Relaxed structures: LiAuSb

In LiAuSb, every Li atom was replaced by Mn, Ga, Pd or Cd. Each began in the structure of LiAuSb, and the atoms and the lattice relaxed within its symmetry.

MnAuSb (P4/nmm), held on the lattice of LiAuSb, spin-polarized, relaxed in LDA (VASP):
{"group": "P4/nmm", "origin": 2, "cell": {"a": 4.602, "c": 5.988}, "sites": [["Au", "2b", 0.25, 0.75, 0.5], ["Mn", "2a", 0.25, 0.75, 0], ["Sb", "2c", 0.25, 0.25, 0.7818]]}
